Crystal record: TaSi5C6 (P3m1)

This crystal was modelled from SnSi5C6 (P3m1; itself made from SiC by substitution) by replacing Sn by Ta.

We optimised the atoms and lattice with plane-wave LDA in VASP, keeping the symmetry. We then ran r2SCAN+rVV10 (VASP) on the result. For comparison we relaxed it with the machine-learned potential PET-OMAD-S.

Computing times, on virtual CPUs of a shared server
Method | k-points | One run
LDA (VASP) | 13×13×2 | 2.5 min on 1 CPU
r2SCAN+rVV10 (VASP) | 13×13×2 | 6.6 min on 2 CPUs
PET-OMAD-S | n/a | under 1 s on 1 CPU
One run is the wall time to compute the 12-atom cell from scratch, at fixed geometry with those k-points, plus any analysis of its bands, orbitals and charges, which differs between methods.

The density of states is a broadened average over interpolated bands, and can be 20% or more from the value at the Fermi level itself. The formation energy's elemental references include diamond-cubic C.

Property | LDA | PET-OMAD-S | r2SCAN+rVV10
Formation energy (eV/atom) | −0.099 | −0.135 | n/a
Volume per atom (Å³) | 10.84 | 10.98 | n/a
Bulk modulus (GPa) | n/a | 209 | n/a
Density of states within 0.4 eV of E_F (states/eV per atom) | 0.22 | n/a | 0.18

It has no band gap in LDA, and the states at the Fermi level are mainly Ta d.

At 0 K, PET-OMAD-S finds no imaginary vibration in a supercell of 48 atoms.

data_TaSi5C6
_symmetry_space_group_name_H-M 'P3m1'
_symmetry_Int_Tables_number 156
_cell_length_a 3.11
_cell_length_b 3.11
_cell_length_c 15.531
_cell_angle_alpha 90
_cell_angle_beta 90
_cell_angle_gamma 120
loop_
_atom_site_label
_atom_site_fract_x
_atom_site_fract_y
_atom_site_fract_z
C1 0.3333 0.6667 0.8716
C2 0.3333 0.6667 0.3904
C3 0.6667 0.3333 0.711
C4 0 0 0.1933
C5 0 0 0.5499
C6 0.6667 0.3333 0.0329
Si1 0.6667 0.3333 0.8333
Si2 0 0 0.6725
Si3 0.6667 0.3333 0.1556
Si4 0.3333 0.6667 0.5108
Si5 0.3333 0.6667 0.9941
Ta1 0 0 0.3307